Relaxed structures: Hg2SSe

The crystal structure of Hg2SSe was changed from I-42d to P-4m2 or P3m1. The composition was held, and the atoms and the lattice relaxed within each structure's symmetry.

Hg2SSe (I-42d), relaxed in SCAN+rVV10 (VASP):
{"group": "I-42d", "cell": {"a": 6.016, "c": 11.982}, "sites": [["Hg", "8d", 0.236, 0.75, 0.625], ["S", "4b", 0, 0, 0.5], ["Se", "4a", 0, 0, 0]]}

Hg2SSe (I-42d), relaxed in vdW-DF2 (SIESTA):
{"group": "I-42d", "cell": {"a": 6.358, "c": 12.642}, "sites": [["Hg", "8d", 0.2343, 0.75, 0.625], ["S", "4b", 0, 0, 0.5], ["Se", "4a", 0, 0, 0]]}

Hg2SSe (P-4m2), relaxed in PBEsol (our DFT code):
{"group": "P-4m2", "cell": {"a": 4.244, "c": 6.01}, "sites": [["Hg", "2g", 0, 0.5, 0.2626], ["S", "1c", 0.5, 0.5, 0.5], ["Se", "1a", 0, 0, 0]]}

Hg2SSe (P-4m2), relaxed in vdW-DF2 (SIESTA):
{"group": "P-4m2", "cell": {"a": 4.479, "c": 6.376}, "sites": [["Hg", "2g", 0, 0.5, 0.2631], ["S", "1c", 0.5, 0.5, 0.5], ["Se", "1a", 0, 0, 0]]}

Hg2SSe (P3m1), relaxed in PBEsol (our DFT code):
{"group": "P3m1", "cell": {"a": 4.243, "c": 6.947}, "sites": [["Hg", "1a", 0, 0, 0.001], ["Hg", "1b", "1/3", "2/3", 0.4784], ["S", "1b", "1/3", "2/3", 0.112], ["Se", "1a", 0, 0, 0.6175]]}

Hg2SSe (P3m1), relaxed in SCAN+rVV10 (VASP):
{"group": "P3m1", "cell": {"a": 4.241, "c": 6.97}, "sites": [["Hg", "1a", 0, 0, 0.9992], ["Hg", "1b", "1/3", "2/3", 0.4786], ["S", "1b", "1/3", "2/3", 0.1129], ["Se", "1a", 0, 0, 0.6182]]}

Hg2SSe (P3m1), relaxed in vdW-DF2 (SIESTA):
{"group": "P3m1", "cell": {"a": 4.477, "c": 7.389}, "sites": [["Hg", "1a", 0, 0, 0.0001], ["Hg", "1b", "1/3", "2/3", 0.4767], ["S", "1b", "1/3", "2/3", 0.1132], ["Se", "1a", 0, 0, 0.6189]]}
